Relaxed structures: ZrSn2S6

The amount of P in a sheet of ZrSn2S6 was varied, by putting it in place of one S atom (next to 1 Sn and 2 Zr) in cells of 27, 18 and 9 atoms. In each cell the atoms and the in-plane lattice relaxed.

A sheet of ZrSn2S6, relaxed in LDA (SIESTA):
9
Lattice="3.6271 0 0 -1.8136 9.4649 0 0 0 15.9739" pbc="T T F"
S 0 2.104 6.485
S 1.814 5.299 6.518
S 0 8.456 6.522
Zr 0 0 7.987
Sn 1.814 3.146 7.959
Sn 0 6.319 8.015
S 1.814 1.009 9.452
S 0 4.166 9.456
S 1.814 7.361 9.489

P substituting for S (next to 1 Sn and 2 Zr) in a sheet of ZrSn2S6, 5.56% P, relaxed in r2SCAN (VASP):
27
Lattice="-10.915 0 0 5.4575 -9.6375 0 0 0 15.9739" pbc="T T F"
P -5.457 -0.978 6.439
S -5.457 -7.493 6.492
S -7.321 -4.272 6.465
S -3.594 -4.272 6.465
S 0 -4.259 6.506
S -1.816 -7.549 6.574
S 1.816 -7.549 6.574
S -9.022 -1.054 6.551
S -1.893 -1.054 6.551
Sn -5.457 -3.113 7.843
Sn -7.276 -6.382 7.918
Sn -3.639 -6.382 7.918
Sn 0 -6.418 7.944
Sn -1.82 -3.226 7.976
Sn 1.82 -3.226 7.976
Zr 0 -0.007 7.977
Zr -7.257 -0.03 8.188
Zr -3.658 -0.03 8.188
S -5.457 -5.303 9.338
S -1.813 -5.385 9.418
S 1.813 -5.385 9.418
S 0 -2.171 9.431
S -3.696 -8.542 9.466
S 3.696 -8.542 9.466
S -7.307 -2.236 9.498
S -3.608 -2.236 9.498
S 0 -8.554 9.575

P substituting for S (next to 1 Sn and 2 Zr) in a sheet of ZrSn2S6, 5.56% P, relaxed in PBEsol (GPAW):
27
Lattice="-10.7883 0 0 5.3941 -9.5227 0 0 0 15.9739" pbc="T T F"
S -7.241 -4.202 6.402
S -3.547 -4.202 6.402
S -5.394 -7.449 6.458
S 0 -4.214 6.452
P -5.394 -0.838 6.467
S -1.799 -7.55 6.584
S 1.799 -7.55 6.584
S -8.879 -1.009 6.579
S -1.909 -1.009 6.579
Sn -5.394 -3.032 7.782
Sn 0 -6.357 7.899
Sn -7.189 -6.299 7.868
Sn -3.599 -6.299 7.868
Sn -1.794 -3.184 7.944
Sn 1.794 -3.184 7.944
Zr 0 -0.018 8.005
Zr -7.176 -0.045 8.32
Zr -3.612 -0.045 8.32
S -5.394 -5.205 9.289
S -1.788 -5.328 9.388
S 1.788 -5.328 9.388
S 0 -2.159 9.439
S -3.677 -8.412 9.489
S 3.677 -8.412 9.489
S -7.224 -2.254 9.524
S -3.564 -2.254 9.524
S 0 -8.437 9.659

P substituting for S (next to 1 Sn and 2 Zr) in a sheet of ZrSn2S6, 5.56% P, relaxed in LDA (SIESTA):
27
Lattice="-10.776 0 0 5.388 -9.4731 0 0 0 15.9739" pbc="T T F"
S -5.388 -7.453 6.445
S -7.246 -4.184 6.36
S -3.53 -4.184 6.36
S 0 -4.192 6.423
P -5.388 -0.768 6.484
S -1.798 -7.567 6.581
S 1.798 -7.567 6.581
S -8.862 -0.974 6.604
S -1.914 -0.974 6.604
Sn -5.388 -2.997 7.72
Sn -7.178 -6.272 7.847
Sn -3.598 -6.272 7.847
Sn 0 -6.333 7.873
Sn -1.792 -3.161 7.93
Sn 1.792 -3.161 7.93
Zr 0 -0.028 8.041
Zr -7.171 -0.039 8.381
Zr -3.605 -0.039 8.381
S -5.388 -5.148 9.266
S -1.784 -5.305 9.379
S 1.784 -5.305 9.379
S -3.681 -8.358 9.512
S 3.681 -8.358 9.512
S -7.21 -2.248 9.527
S -3.566 -2.248 9.527
S 0 -2.153 9.457
S 0 -8.393 9.699

P substituting for S (next to 1 Sn and 2 Zr) in a sheet of ZrSn2S6, 8.33% P, spin-polarized, relaxed in r2SCAN (VASP):
18
Lattice="1.7719 9.6474 0 -7.3766 0.055 0 0 0 15.9739" pbc="T T F"
S -1.882 5.334 6.42
S -5.475 5.374 6.42
S -3.694 2.144 6.484
S -0.017 2.047 6.623
P -0.138 8.629 6.642
S -3.91 8.692 6.648
Sn 0.041 6.388 7.779
Sn -1.837 3.239 7.92
Sn -5.55 3.281 7.913
Sn -3.66 6.479 7.903
Zr -3.844 0.165 8.068
Zr 1.677 9.546 8.367
S -3.681 4.315 9.345
S -0.002 4.36 9.342
S -1.786 7.529 9.289
S -1.942 1.165 9.535
S -5.483 7.388 9.509
S -5.573 1.22 9.558

P substituting for S (next to 1 Sn and 2 Zr) in a sheet of ZrSn2S6, 8.33% P, spin-polarized, relaxed in PBEsol (GPAW) (doubtful):
18
Lattice="1.8069 9.4667 0 -7.2006 -0.0052 0 0 0 15.9739" pbc="T T F"
S -5.376 5.299 6.388
S -1.821 5.283 6.391
P 0.006 8.626 6.449
S -3.597 1.944 6.544
S 0.004 1.949 6.542
S -3.591 8.481 6.615
Sn -5.405 3.196 7.85
Sn -1.79 3.17 7.847
Sn -0.002 6.443 7.824
Sn -3.593 6.302 7.914
Zr -5.4 9.401 8.279
Zr -1.784 9.414 8.28
S -0.004 4.265 9.299
S -3.587 4.164 9.352
S -5.406 1.14 9.545
S -5.364 7.217 9.522
S -1.831 7.231 9.524
S -1.795 1.09 9.6

P substituting for S (next to 1 Sn and 2 Zr) in a sheet of ZrSn2S6, 8.33% P, spin-polarized, relaxed in LDA (SIESTA):
18
Lattice="1.7175 9.4704 0 -7.2562 0.0734 0 0 0 15.9739" pbc="T T F"
S -1.86 5.239 6.328
S -5.371 5.272 6.32
S -3.624 2 6.476
S -0.034 1.879 6.632
P -0.165 8.602 6.647
S -3.906 8.621 6.69
Sn 0.054 6.314 7.677
Sn -3.6 6.386 7.843
Sn -5.459 3.22 7.87
Sn -1.806 3.178 7.885
Zr -3.805 0.172 8.204
Zr 1.575 9.354 8.48
S -3.617 4.258 9.324
S 0.004 4.323 9.301
S -1.753 7.389 9.3
S -5.383 7.233 9.531
S -5.534 1.243 9.628
S -1.938 1.176 9.63

P substituting for S (next to 1 Sn and 2 Zr) in a sheet of ZrSn2S6, 16.7% P, relaxed in r2SCAN (VASP):
9
Lattice="3.628 0 0 -1.814 9.5576 0 0 0 15.9739" pbc="T T F"
S 1.814 5.341 6.435
S 0 2.033 6.54
P 0 8.596 6.464
Sn 1.814 3.221 7.866
Sn 0 6.442 7.917
Zr 1.814 9.497 8.222
S 0 4.24 9.349
S 1.814 1.101 9.545
S 1.814 7.316 9.546

P substituting for S (next to 1 Sn and 2 Zr) in a sheet of ZrSn2S6, 16.7% P, relaxed in PBEsol (GPAW):
9
Lattice="3.588 0 0 -1.794 9.2918 0 0 0 15.9739" pbc="T T F"
S 1.794 5.189 6.312
S 0 1.788 6.537
P 0 8.542 6.505
Sn 1.794 3.101 7.797
Sn 0 6.296 7.808
Zr 1.794 9.19 8.438
S 0 4.163 9.258
S 1.794 1.165 9.638
S 1.794 7.025 9.591

P substituting for S (next to 1 Sn and 2 Zr) in a sheet of ZrSn2S6, 16.7% P, relaxed in LDA (SIESTA):
9
Lattice="3.5828 0 0 -1.7914 9.2558 0 0 0 15.9739" pbc="T T F"
S 1.791 5.159 6.284
S 0 1.749 6.536
P 0 8.535 6.512
Sn 1.791 3.083 7.796
Sn 0 6.281 7.78
Zr 1.791 9.153 8.463
S 0 4.159 9.263
S 1.791 7.001 9.596
S 1.791 1.159 9.653
